Relaxed structures: MgZn2

Biaxial strain was applied to MgZn2 in the (001) plane. Positive strain is tensile. The atoms and the rest of the lattice relaxed, so that the only stress is the imposed one.

MgZn2 (Fd-3m), -1% biaxial strain in the (001) plane, relaxed in r2SCAN (VASP):
{"group": "I4_1/amd", "origin": 2, "cell": {"a": 5.09, "c": 7.315}, "sites": [["Mg", "4b", 0, 0.25, 0.375], ["Zn", "8c", 0, 0, 0]]}

MgZn2 (Fd-3m), -1% biaxial strain in the (001) plane, relaxed in PBEsol (VASP):
{"group": "I4_1/amd", "origin": 2, "cell": {"a": 5.079, "c": 7.3}, "sites": [["Mg", "4b", 0, 0.25, 0.375], ["Zn", "8c", 0, 0, 0]]}

MgZn2 (Fd-3m), -1% biaxial strain in the (001) plane, relaxed in PBE (SIESTA):
{"group": "I4_1/amd", "origin": 2, "cell": {"a": 5.11, "c": 7.35}, "sites": [["Mg", "4b", 0, 0.25, 0.375], ["Zn", "8c", 0, 0, 0]]}

MgZn2 (Fd-3m), -2% biaxial strain in the (001) plane, relaxed in r2SCAN (VASP):
{"group": "I4_1/amd", "origin": 2, "cell": {"a": 5.039, "c": 7.368}, "sites": [["Mg", "4b", 0, 0.25, 0.375], ["Zn", "8c", 0, 0, 0]]}

MgZn2 (Fd-3m), -2% biaxial strain in the (001) plane, relaxed in PBEsol (VASP):
{"group": "I4_1/amd", "origin": 2, "cell": {"a": 5.028, "c": 7.358}, "sites": [["Mg", "4b", 0, 0.25, 0.375], ["Zn", "8c", 0, 0, 0]]}

MgZn2 (Fd-3m), -2% biaxial strain in the (001) plane, relaxed in PBE (SIESTA):
{"group": "I4_1/amd", "origin": 2, "cell": {"a": 5.058, "c": 7.41}, "sites": [["Mg", "4b", 0, 0.25, 0.375], ["Zn", "8c", 0, 0, 0]]}

MgZn2 (Fd-3m), -3% biaxial strain in the (001) plane, relaxed in r2SCAN (VASP):
{"group": "I4_1/amd", "origin": 2, "cell": {"a": 4.988, "c": 7.463}, "sites": [["Mg", "4b", 0, 0.25, 0.375], ["Zn", "8c", 0, 0, 0]]}

MgZn2 (Fd-3m), -3% biaxial strain in the (001) plane, relaxed in PBEsol (VASP):
{"group": "I4_1/amd", "origin": 2, "cell": {"a": 4.976, "c": 7.484}, "sites": [["Mg", "4b", 0, 0.25, 0.375], ["Zn", "8c", 0, 0, 0]]}

MgZn2 (Fd-3m), -3% biaxial strain in the (001) plane, relaxed in PBE (SIESTA):
{"group": "I4_1/amd", "origin": 2, "cell": {"a": 5.006, "c": 7.5}, "sites": [["Mg", "4b", 0, 0.25, 0.375], ["Zn", "8c", 0, 0, 0]]}

MgZn2 (Fd-3m), -3% biaxial strain in the (001) plane, other dimensions held, relaxed in r2SCAN (VASP):
{"group": "I4_1/amd", "origin": 2, "cell": {"a": 4.988, "c": 7.272}, "sites": [["Mg", "4b", 0, 0.25, 0.375], ["Zn", "8c", 0, 0, 0]]}

MgZn2 (Fd-3m), -3% biaxial strain in the (001) plane, other dimensions held, relaxed in PBEsol (VASP):
{"group": "I4_1/amd", "origin": 2, "cell": {"a": 4.976, "c": 7.255}, "sites": [["Mg", "4b", 0, 0.25, 0.375], ["Zn", "8c", 0, 0, 0]]}

MgZn2 (Fd-3m), -3% biaxial strain in the (001) plane, other dimensions held, relaxed in PBE (SIESTA):
{"group": "I4_1/amd", "origin": 2, "cell": {"a": 5.006, "c": 7.299}, "sites": [["Mg", "4b", 0, 0.25, 0.375], ["Zn", "8c", 0, 0, 0]]}
